Computed properties of RuGaF6 (R-3)

The starting structure is a calculated one from the Alexandria database (agm005813850).

We optimised the atoms and lattice with plane-wave r2SCAN in our DFT code, keeping the symmetry. For comparison we relaxed it with the hybrid HSE06 (our DFT code) and PBEsol (our DFT code).

Computing times, on virtual CPUs of a shared AMD EPYC server
Method | k-points | One run
r2SCAN (our DFT code) | 9×9×9 | 1.9 min on 1 CPU
PBEsol (our DFT code) | 9×9×9 | 72 s on 1 CPU
r2SCAN-L (VASP) | 9×9×9 | not given
r2SCAN+D3(BJ) (our DFT code) | 9×9×9 | 71 s on 1 CPU
HSE03 (VASP) | 5×5×5 | not given
HSE06 (our DFT code) | 9×9×9 | 55 s on 16 CPUs
One run is the wall time to compute the 8-atom cell from scratch, at fixed geometry with those k-points, plus any analysis of its bands, orbitals and charges, which differs between methods.

Bulk RuGaF6 was computed with parallel spins. At its relaxed geometry under PBEsol, the lower of two antiparallel starts ends within 15 meV per magnetic atom, so the true order is left open.

The crystal is trigonal (R-3). Its primitive cell in extended XYZ format, in Å:
8
Lattice="2.4772 1.4302 4.4742 -2.4772 1.4302 4.4742 0 -2.8604 4.4742" pbc="T T T"
F -0.702 1.476 7.865
F 0.702 -1.476 5.558
F 1.629 -0.13 7.865
F -1.629 0.13 5.558
F -0.927 -1.346 7.865
F 0.927 1.346 5.558
Ga 0 0 0
Ru 0 0 6.711

At 0 K, PBEsol finds no imaginary vibration at the zone centre.

Band gap (eV): r2SCAN gives 0.88, HSE06 gives 2.79, PBEsol gives 0.00
Formation energy (eV/atom): r2SCAN gives −2.349, HSE06 gives −2.307, PBEsol gives −2.028
Spin moment per atom (μB): r2SCAN gives 0.12, HSE06 gives 0.12, PBEsol gives 0.12
Volume per atom (Å³): r2SCAN gives 11.89, HSE06 gives 12.47, PBEsol gives 11.98
Bulk modulus (GPa): r2SCAN gives 48, HSE06 gives 39, PBEsol gives 43
Shear modulus (GPa): r2SCAN gives 39, HSE06 gives 38, PBEsol gives 36

In r2SCAN the valence edge is mainly Ru d; the conduction edge is mainly Ru d. PBEsol+DMFT in the program w2dynamics has no result, as its Monte Carlo chains stayed in different states.